Relaxed structures: YSc3InN5

In YSc3InN5, one Y atom in 5 was replaced by Mg or Ba. All runs used one cell of 50 atoms, in which the atoms and the lattice relaxed.

Mg substituting for Y in YSc3InN5 (I4mm), 1 in 5, relaxed in PBEsol (Quantum ESPRESSO):
{"group": "I4", "cell": {"a": 7.231, "c": 22.902}, "sites": [["In", "2a", 0, 0, 0.5988], ["In", "8c", 0.1, 0.6995, 0.0989], ["Mg", "2a", 0, 0, 0.8011], ["N", "2a", 0, 0, 0.0992], ["N", "2a", 0, 0, 0.3011], ["N", "2a", 0, 0, 0.4972], ["N", "2a", 0, 0, 0.6996], ["N", "2a", 0, 0, 0.9043], ["N", "8c", 0.0998, 0.6997, 0.9973], ["N", "8c", 0.1002, 0.7, 0.5991], ["N", "8c", 0.1002, 0.7029, 0.8008], ["N", "8c", 0.102, 0.6999, 0.4041], ["N", "8c", 0.1022, 0.7001, 0.199], ["Sc", "2a", 0, 0, 0.1967], ["Sc", "2a", 0, 0, 0.4032], ["Sc", "2a", 0, 0, 0.9994], ["Sc", "8c", 0.0987, 0.7045, 0.6981], ["Sc", "8c", 0.099, 0.704, 0.9025], ["Sc", "8c", 0.0997, 0.6994, 0.4995], ["Y", "8c", 0.1036, 0.697, 0.3006]]}

Ba substituting for Y in YSc3InN5 (I4mm), 1 in 5, relaxed in PBEsol (Quantum ESPRESSO):
{"group": "I4", "cell": {"a": 7.273, "c": 23.559}, "sites": [["Ba", "2a", 0, 0, 0.7931], ["In", "2a", 0, 0, 0.593], ["In", "8c", 0.1002, 0.7034, 0.0958], ["N", "2a", 0, 0, 0.1016], ["N", "2a", 0, 0, 0.297], ["N", "2a", 0, 0, 0.4987], ["N", "2a", 0, 0, 0.6853], ["N", "2a", 0, 0, 0.9102], ["N", "8c", 0.1002, 0.6992, 0.9993], ["N", "8c", 0.1008, 0.7048, 0.4075], ["N", "8c", 0.1014, 0.6946, 0.5977], ["N", "8c", 0.1058, 0.6965, 0.1982], ["N", "8c", 0.1067, 0.6812, 0.8142], ["Sc", "2a", 0, 0, 0.1985], ["Sc", "2a", 0, 0, 0.406], ["Sc", "2a", 0, 0, 0.9983], ["Sc", "8c", 0.0994, 0.6984, 0.6873], ["Sc", "8c", 0.1005, 0.6976, 0.4981], ["Sc", "8c", 0.1025, 0.6998, 0.9047], ["Y", "8c", 0.105, 0.6996, 0.3019]]}
